Relaxed structures: TaMoN

Films of TaMoN with (110) faces were cut to different thicknesses. Each has the bulk's composition, and bare surfaces. The in-plane lattice was held at the bulk's, and all atoms relaxed.

The (110) surface of TaMoN (P4/nmm), 4.3 Å film, relaxed in r2SCAN:
12
Lattice="7.8127 0 0 0 4.3519 0 0 0 15.1679" pbc="T T F"
N 6.821 1.088 6.426
N 0.991 3.264 6.426
Mo 4.622 1.088 6.542
Mo 3.19 3.264 6.542
Ta 1.235 1.088 6.625
Ta 6.578 3.264 6.625
Ta 6.578 1.088 8.543
Ta 1.235 3.264 8.543
Mo 3.19 1.088 8.626
Mo 4.622 3.264 8.626
N 0.991 1.088 8.742
N 6.821 3.264 8.742

The (110) surface of TaMoN (P4/nmm), 4.3 Å film, relaxed in PBEsol:
12
Lattice="7.7474 0 0 0 4.3358 0 0 0 15.1679" pbc="T T F"
N 6.75 1.084 6.417
N 0.997 3.252 6.417
Mo 4.589 1.084 6.55
Mo 3.159 3.252 6.55
Ta 1.2 1.084 6.624
Ta 6.548 3.252 6.624
Ta 6.548 1.084 8.543
Ta 1.2 3.252 8.543
Mo 3.159 1.084 8.618
Mo 4.589 3.252 8.618
N 0.997 1.084 8.751
N 6.75 3.252 8.751

The (110) surface of TaMoN (P4/nmm), 4.3 Å film, relaxed in r2SCAN+SOC:
12
Lattice="7.8131 0 0 0 4.351 0 0 0 15.1679" pbc="T T F"
N 6.822 1.088 6.425
N 0.991 3.263 6.425
Mo 4.623 1.088 6.542
Mo 3.19 3.263 6.542
Ta 1.232 1.088 6.625
Ta 6.581 3.263 6.625
Ta 6.581 1.088 8.543
Ta 1.232 3.263 8.543
Mo 3.19 1.088 8.626
Mo 4.623 3.263 8.626
N 0.991 1.088 8.743
N 6.822 3.263 8.743

The (110) surface of TaMoN (P4/nmm), 6.5 Å film, relaxed in r2SCAN:
18
Lattice="7.8127 0 0 0 4.3519 0 0 0 17.3358" pbc="T T F"
N 6.806 1.088 6.416
N 1.006 3.264 6.416
Mo 4.634 1.088 6.51
Mo 3.178 3.264 6.51
Ta 1.19 1.088 6.625
Ta 6.623 3.264 6.625
N 0.921 1.088 8.668
Mo 3.169 1.088 8.668
Ta 6.492 1.088 8.668
Ta 1.32 3.264 8.668
Mo 4.643 3.264 8.668
N 6.892 3.264 8.668
Ta 1.19 1.088 10.711
Ta 6.623 3.264 10.711
Mo 4.634 1.088 10.825
Mo 3.178 3.264 10.825
N 6.806 1.088 10.919
N 1.006 3.264 10.919

The (110) surface of TaMoN (P4/nmm), 6.5 Å film, relaxed in PBEsol:
18
Lattice="7.7474 0 0 0 4.3358 0 0 0 17.3358" pbc="T T F"
N 6.725 1.084 6.403
N 1.023 3.252 6.403
Mo 4.599 1.084 6.526
Mo 3.148 3.252 6.526
Ta 1.152 1.084 6.628
Ta 6.596 3.252 6.628
N 0.922 1.084 8.668
Mo 3.139 1.084 8.668
Ta 6.46 1.084 8.668
Ta 1.288 3.252 8.668
Mo 4.609 3.252 8.668
N 6.825 3.252 8.668
Ta 1.152 1.084 10.708
Ta 6.596 3.252 10.708
Mo 4.599 1.084 10.81
Mo 3.148 3.252 10.81
N 6.725 1.084 10.933
N 1.023 3.252 10.933

The (110) surface of TaMoN (P4/nmm), 6.5 Å film, relaxed in r2SCAN+SOC:
18
Lattice="7.8131 0 0 0 4.351 0 0 0 17.3358" pbc="T T F"
N 6.808 1.088 6.416
N 1.005 3.263 6.416
Mo 4.636 1.088 6.51
Mo 3.177 3.263 6.51
Ta 1.188 1.088 6.624
Ta 6.625 3.263 6.624
N 0.92 1.088 8.668
Mo 3.169 1.088 8.668
Ta 6.491 1.088 8.668
Ta 1.322 3.263 8.668
Mo 4.644 3.263 8.668
N 6.893 3.263 8.668
Ta 1.188 1.088 10.712
Ta 6.625 3.263 10.712
Mo 4.636 1.088 10.826
Mo 3.177 3.263 10.826
N 6.808 1.088 10.92
N 1.005 3.263 10.92

The (110) surface of TaMoN (P4/nmm), 8.7 Å film, relaxed in r2SCAN:
24
Lattice="7.8127 0 0 0 4.3519 0 0 0 19.5037" pbc="T T F"
N 6.814 1.088 6.387
N 0.999 3.264 6.387
Mo 4.655 1.088 6.493
Mo 3.158 3.264 6.493
Ta 1.156 1.088 6.618
Ta 6.656 3.264 6.618
Mo 3.174 1.088 8.628
Ta 6.49 1.088 8.626
Ta 1.322 3.264 8.626
Mo 4.639 3.264 8.628
N 0.965 1.088 8.685
N 6.848 3.264 8.685
N 6.848 1.088 10.819
N 0.965 3.264 10.819
Ta 1.322 1.088 10.878
Mo 4.639 1.088 10.875
Mo 3.174 3.264 10.875
Ta 6.49 3.264 10.878
Ta 6.656 1.088 12.886
Ta 1.156 3.264 12.886
Mo 3.158 1.088 13.01
Mo 4.655 3.264 13.01
N 0.999 1.088 13.116
N 6.814 3.264 13.116

The (110) surface of TaMoN (P4/nmm), 8.7 Å film, relaxed in PBEsol:
24
Lattice="7.7474 0 0 0 4.3358 0 0 0 19.5037" pbc="T T F"
N 6.726 1.084 6.364
N 1.021 3.252 6.364
Mo 4.618 1.084 6.517
Mo 3.129 3.252 6.517
Ta 1.103 1.084 6.627
Ta 6.645 3.252 6.627
Mo 3.149 1.084 8.639
Ta 6.461 1.084 8.625
Ta 1.286 3.252 8.625
Mo 4.599 3.252 8.639
N 0.973 1.084 8.695
N 6.775 3.252 8.695
N 6.775 1.084 10.808
N 0.973 3.252 10.808
Ta 1.286 1.084 10.879
Mo 4.599 1.084 10.865
Mo 3.149 3.252 10.865
Ta 6.461 3.252 10.879
Ta 6.645 1.084 12.877
Ta 1.103 3.252 12.877
Mo 3.129 1.084 12.987
Mo 4.618 3.252 12.987
N 1.021 1.084 13.14
N 6.726 3.252 13.14

The (110) surface of TaMoN (P4/nmm), 8.7 Å film, relaxed in r2SCAN+SOC:
24
Lattice="7.8131 0 0 0 4.351 0 0 0 19.5037" pbc="T T F"
N 6.816 1.088 6.389
N 0.997 3.263 6.389
Mo 4.656 1.088 6.494
Mo 3.157 3.263 6.494
Ta 1.157 1.088 6.618
Ta 6.656 3.263 6.618
Mo 3.173 1.088 8.629
Ta 6.491 1.088 8.628
Ta 1.322 3.263 8.628
Mo 4.641 3.263 8.629
N 0.963 1.088 8.685
N 6.85 3.263 8.685
N 6.85 1.088 10.818
N 0.963 3.263 10.818
Ta 1.322 1.088 10.876
Mo 4.641 1.088 10.875
Mo 3.173 3.263 10.875
Ta 6.491 3.263 10.876
Ta 6.656 1.088 12.885
Ta 1.157 3.263 12.885
Mo 3.157 1.088 13.01
Mo 4.656 3.263 13.01
N 0.997 1.088 13.115
N 6.816 3.263 13.115

The (110) surface of TaMoN (P4/nmm), 10.8 Å film, relaxed in r2SCAN:
30
Lattice="7.8127 0 0 0 4.3519 0 0 0 21.6716" pbc="T T F"
N 6.812 1.088 6.382
N 1 3.264 6.382
Mo 4.651 1.088 6.489
Mo 3.162 3.264 6.489
Ta 1.147 1.088 6.627
Ta 6.666 3.264 6.627
Mo 3.163 1.088 8.629
Ta 6.498 1.088 8.633
Ta 1.315 3.264 8.633
Mo 4.65 3.264 8.629
N 0.947 1.088 8.689
N 6.865 3.264 8.689
Ta 1.311 1.088 10.836
Mo 4.655 1.088 10.836
N 6.833 1.088 10.836
N 0.98 3.264 10.836
Mo 3.158 3.264 10.836
Ta 6.502 3.264 10.836
N 0.947 1.088 12.983
Mo 3.163 1.088 13.043
Ta 6.498 1.088 13.039
Ta 1.315 3.264 13.039
Mo 4.65 3.264 13.043
N 6.865 3.264 12.983
Ta 1.147 1.088 15.045
Ta 6.666 3.264 15.045
Mo 4.651 1.088 15.182
Mo 3.162 3.264 15.182
N 6.812 1.088 15.289
N 1 3.264 15.289

The (110) surface of TaMoN (P4/nmm), 10.8 Å film, relaxed in PBEsol:
30
Lattice="7.7474 0 0 0 4.3358 0 0 0 21.6716" pbc="T T F"
N 6.729 1.084 6.374
N 1.019 3.252 6.374
Mo 4.615 1.084 6.516
Mo 3.132 3.252 6.516
Ta 1.113 1.084 6.639
Ta 6.635 3.252 6.639
Mo 3.135 1.084 8.642
Ta 6.464 1.084 8.643
Ta 1.283 3.252 8.643
Mo 4.613 3.252 8.642
N 0.951 1.084 8.695
N 6.796 3.252 8.695
Ta 1.284 1.084 10.836
Mo 4.617 1.084 10.836
N 6.767 1.084 10.836
N 0.981 3.252 10.836
Mo 3.131 3.252 10.836
Ta 6.464 3.252 10.836
N 0.951 1.084 12.977
Mo 3.135 1.084 13.03
Ta 6.464 1.084 13.028
Ta 1.283 3.252 13.028
Mo 4.613 3.252 13.03
N 6.796 3.252 12.977
Ta 1.113 1.084 15.033
Ta 6.635 3.252 15.033
Mo 4.615 1.084 15.156
Mo 3.132 3.252 15.156
N 6.729 1.084 15.298
N 1.019 3.252 15.298

The (110) surface of TaMoN (P4/nmm), 10.8 Å film, relaxed in r2SCAN+SOC:
30
Lattice="7.8131 0 0 0 4.351 0 0 0 21.6716" pbc="T T F"
N 6.813 1.088 6.383
N 1 3.263 6.383
Mo 4.652 1.088 6.49
Mo 3.161 3.263 6.49
Ta 1.147 1.088 6.627
Ta 6.666 3.263 6.627
Mo 3.162 1.088 8.629
Ta 6.499 1.088 8.634
Ta 1.315 3.263 8.634
Mo 4.651 3.263 8.629
N 0.946 1.088 8.69
N 6.867 3.263 8.69
Ta 1.311 1.088 10.836
Mo 4.656 1.088 10.836
N 6.835 1.088 10.836
N 0.979 3.263 10.836
Mo 3.157 3.263 10.836
Ta 6.502 3.263 10.836
N 0.946 1.088 12.981
Mo 3.162 1.088 13.043
Ta 6.499 1.088 13.038
Ta 1.315 3.263 13.038
Mo 4.651 3.263 13.043
N 6.867 3.263 12.981
Ta 1.147 1.088 15.045
Ta 6.666 3.263 15.045
Mo 4.652 1.088 15.182
Mo 3.161 3.263 15.182
N 6.813 1.088 15.289
N 1 3.263 15.289
